Relaxed structures: LaYO3

Films of LaYO3 with (010) faces were cut to different thicknesses. Each has the bulk's composition, and bare surfaces. Indices refer to the conventional cell of the ordered crystal (C2/m). On the hexagonal axes of the simpler crystal in which Y and La aren't told apart, (010) is of the type {11-20}. The in-plane lattice was held at the bulk's, and all atoms relaxed.

The (010) surface of LaYO3 (C2/m), 3.8 Å film, relaxed in PBEsol (Quantum ESPRESSO):
20
Lattice="11.8698 -0.0026 0 -0.098 6.5025 0 0 0 14.906" pbc="T T F"
La 10.035 1.078 6.202
O 2.565 1.164 6.214
O 9.207 5.336 6.214
La 1.736 5.422 6.202
O -0.049 3.251 6.285
O 7.794 1.02 6.8
O 3.978 5.48 6.8
O 0 0 7.181
Y 4.584 1.148 7.31
Y 7.188 5.352 7.31
Y 1.302 2.102 7.596
Y 10.47 4.398 7.596
O 5.886 3.25 7.725
O 9.962 2.228 8.106
O 1.81 4.272 8.106
O 5.935 -0.001 8.621
O 3.321 2.086 8.692
La 7.72 2.169 8.704
La 4.051 4.331 8.704
O 8.451 4.414 8.692

The (010) surface of LaYO3 (C2/m), 5.7 Å film, relaxed in PBEsol (Quantum ESPRESSO):
30
Lattice="11.8698 -0.0026 0 -0.098 6.5025 0 0 0 16.8119" pbc="T T F"
O 8.062 0.887 6.385
O 2.026 1.129 6.432
O 9.746 5.371 6.432
O 3.709 5.613 6.385
La 10.336 1.12 6.531
La 1.436 5.38 6.531
Y 4.194 1.178 6.596
Y 7.578 5.322 6.596
O 5.886 3.25 6.805
O -0.049 3.251 6.948
O 0 0 8.406
O 5.935 -0.001 8.406
O 3.658 2.053 8.406
La 7.226 2.069 8.406
O 9.642 2.113 8.406
Y 1.352 2.211 8.406
Y 10.42 4.289 8.406
O 2.13 4.387 8.406
La 4.546 4.431 8.406
O 8.114 4.447 8.406
O -0.049 3.251 9.864
O 5.886 3.25 10.007
Y 4.194 1.178 10.216
Y 7.578 5.322 10.216
La 10.336 1.12 10.281
La 1.436 5.38 10.281
O 8.062 0.887 10.427
O 2.026 1.129 10.38
O 9.746 5.371 10.38
O 3.709 5.613 10.427

The (010) surface of LaYO3 (C2/m), 7.6 Å film, relaxed in PBEsol (Quantum ESPRESSO):
40
Lattice="11.8698 -0.0026 0 -0.098 6.5025 0 0 0 18.7179" pbc="T T F"
O 8.12 0.989 6.389
O 2.163 1.156 6.444
O 9.608 5.344 6.444
O 3.652 5.511 6.389
La 10.378 1.151 6.575
La 1.394 5.349 6.575
Y 4.353 1.099 6.657
O 5.886 3.25 6.741
Y 7.419 5.401 6.657
O -0.049 3.251 7.04
O 5.935 -0.001 7.931
O 0 0 8.169
Y 1.526 2.127 8.247
Y 10.246 4.373 8.247
La 7.302 2.108 8.26
La 4.47 4.392 8.26
O 9.679 2.228 8.398
O 2.092 4.272 8.398
O 3.869 2.038 8.47
O 7.903 4.461 8.47
O 2.017 1.211 10.248
O 9.755 5.288 10.248
O 8.076 1.019 10.32
O 3.696 5.481 10.32
Y 4.36 1.123 10.471
La 10.454 1.139 10.458
O 5.886 3.25 10.549
La 1.318 5.361 10.458
Y 7.412 5.377 10.471
O -0.049 3.251 10.787
O 5.935 -0.001 11.678
O 0 0 11.977
La 7.377 2.096 12.143
Y 1.533 2.151 12.061
Y 10.239 4.349 12.061
La 4.394 4.404 12.143
O 3.722 2.094 12.274
O 9.636 2.259 12.329
O 2.136 4.241 12.329
O 8.049 4.406 12.274
